Relaxed structures: Sc2GaF9

A uniaxial stress strained Sc2GaF9 along [0001]. Positive strain is tensile. Indices refer to the conventional cell of the ordered crystal (P-3m1). On the cubic axes of the simpler crystal in which Ga and Sc aren't told apart, [0001] is of the type <111>. The atoms and the rest of the lattice relaxed, so that the only stress is the imposed one.

Sc2GaF9 (P-3m1), relaxed in HSE06 (VASP):
{"group": "P-3m1", "cell": {"a": 5.59, "c": 6.858}, "sites": [["F", "3f", 0, 0.5, 0.5], ["F", "6i", 0.1605, 0.3209, 0.8416], ["Ga", "1a", 0, 0, 0], ["Sc", "2d", "1/3", "2/3", 0.6752]]}

Sc2GaF9 (P-3m1), relaxed in PBEsol (Quantum ESPRESSO):
{"group": "P-3m1", "cell": {"a": 5.566, "c": 6.825}, "sites": [["F", "3f", 0, 0.5, 0.5], ["F", "6i", 0.1611, 0.3223, 0.8407], ["Ga", "1a", 0, 0, 0], ["Sc", "2d", "1/3", "2/3", 0.6745]]}

Sc2GaF9 (P-3m1), -1.2% uniaxial strain along [0001], relaxed in HSE06 (VASP):
{"group": "P-3m1", "cell": {"a": 5.617, "c": 6.776}, "sites": [["F", "3f", 0, 0.5, 0.5], ["F", "6i", 0.1603, 0.3206, 0.1588], ["Ga", "1a", 0, 0, 0], ["Sc", "2d", "1/3", "2/3", 0.3247]]}

Sc2GaF9 (P-3m1), -1.2% uniaxial strain along [0001], relaxed in PBEsol (Quantum ESPRESSO):
{"group": "P-3m1", "cell": {"a": 5.593, "c": 6.744}, "sites": [["F", "3f", 0, 0.5, 0.5], ["F", "6i", 0.1609, 0.3218, 0.1598], ["Ga", "1a", 0, 0, 0], ["Sc", "2d", "1/3", "2/3", 0.3254]]}

Sc2GaF9 (P-3m1), -1.2% uniaxial strain along [0001], relaxed in r2SCAN (VASP):
{"group": "P-3m1", "cell": {"a": 5.611, "c": 6.766}, "sites": [["F", "3f", 0, 0.5, 0.5], ["F", "6i", 0.1602, 0.3203, 0.1588], ["Ga", "1a", 0, 0, 0], ["Sc", "2d", "1/3", "2/3", 0.3244]]}

Sc2GaF9 (P-3m1), -2.4% uniaxial strain along [0001], relaxed in HSE06 (VASP):
{"group": "P-3m1", "cell": {"a": 5.644, "c": 6.694}, "sites": [["F", "3f", 0, 0.5, 0.5], ["F", "6i", 0.1601, 0.3201, 0.1593], ["Ga", "1a", 0, 0, 0], ["Sc", "2d", "1/3", "2/3", 0.3247]]}

Sc2GaF9 (P-3m1), -2.4% uniaxial strain along [0001], relaxed in PBEsol (Quantum ESPRESSO):
{"group": "P-3m1", "cell": {"a": 5.619, "c": 6.662}, "sites": [["F", "3f", 0, 0.5, 0.5], ["F", "6i", 0.1607, 0.3214, 0.8398], ["Ga", "1a", 0, 0, 0], ["Sc", "2d", "1/3", "2/3", 0.6747]]}

Sc2GaF9 (P-3m1), -2.4% uniaxial strain along [0001], relaxed in r2SCAN (VASP):
{"group": "P-3m1", "cell": {"a": 5.638, "c": 6.683}, "sites": [["F", "3f", 0, 0.5, 0.5], ["F", "6i", 0.1599, 0.3198, 0.1594], ["Ga", "1a", 0, 0, 0], ["Sc", "2d", "1/3", "2/3", 0.3243]]}

Sc2GaF9 (P-3m1), -3.6% uniaxial strain along [0001], relaxed in HSE06 (VASP):
{"group": "P-3m1", "cell": {"a": 5.67, "c": 6.611}, "sites": [["F", "3f", 0, 0.5, 0.5], ["F", "6i", 0.1598, 0.3197, 0.8402], ["Ga", "1a", 0, 0, 0], ["Sc", "2d", "1/3", "2/3", 0.6754]]}

Sc2GaF9 (P-3m1), -3.6% uniaxial strain along [0001], relaxed in PBEsol (Quantum ESPRESSO):
{"group": "P-3m1", "cell": {"a": 5.646, "c": 6.58}, "sites": [["F", "3f", 0, 0.5, 0.5], ["F", "6i", 0.1605, 0.321, 0.8393], ["Ga", "1a", 0, 0, 0], ["Sc", "2d", "1/3", "2/3", 0.6748]]}

Sc2GaF9 (P-3m1), -3.6% uniaxial strain along [0001], relaxed in r2SCAN (VASP):
{"group": "P-3m1", "cell": {"a": 5.665, "c": 6.601}, "sites": [["F", "3f", 0, 0.5, 0.5], ["F", "6i", 0.1597, 0.3194, 0.84], ["Ga", "1a", 0, 0, 0], ["Sc", "2d", "1/3", "2/3", 0.6758]]}

Sc2GaF9 (P-3m1), -3.6% uniaxial strain along [0001], other dimensions held, relaxed in HSE06 (VASP):
{"group": "P-3m1", "cell": {"a": 5.59, "c": 6.611}, "sites": [["F", "3f", 0, 0.5, 0.5], ["F", "6i", 0.1601, 0.3201, 0.8404], ["Ga", "1a", 0, 0, 0], ["Sc", "2d", "1/3", "2/3", 0.6756]]}

Sc2GaF9 (P-3m1), -3.6% uniaxial strain along [0001], other dimensions held, relaxed in PBEsol (Quantum ESPRESSO):
{"group": "P-3m1", "cell": {"a": 5.566, "c": 6.58}, "sites": [["F", "3f", 0, 0.5, 0.5], ["F", "6i", 0.1607, 0.3214, 0.1605], ["Ga", "1a", 0, 0, 0], ["Sc", "2d", "1/3", "2/3", 0.3251]]}

Sc2GaF9 (P-3m1), -3.6% uniaxial strain along [0001], other dimensions held, relaxed in r2SCAN (VASP):
{"group": "P-3m1", "cell": {"a": 5.585, "c": 6.601}, "sites": [["F", "3f", 0, 0.5, 0.5], ["F", "6i", 0.1599, 0.3198, 0.1598], ["Ga", "1a", 0, 0, 0], ["Sc", "2d", "1/3", "2/3", 0.3241]]}
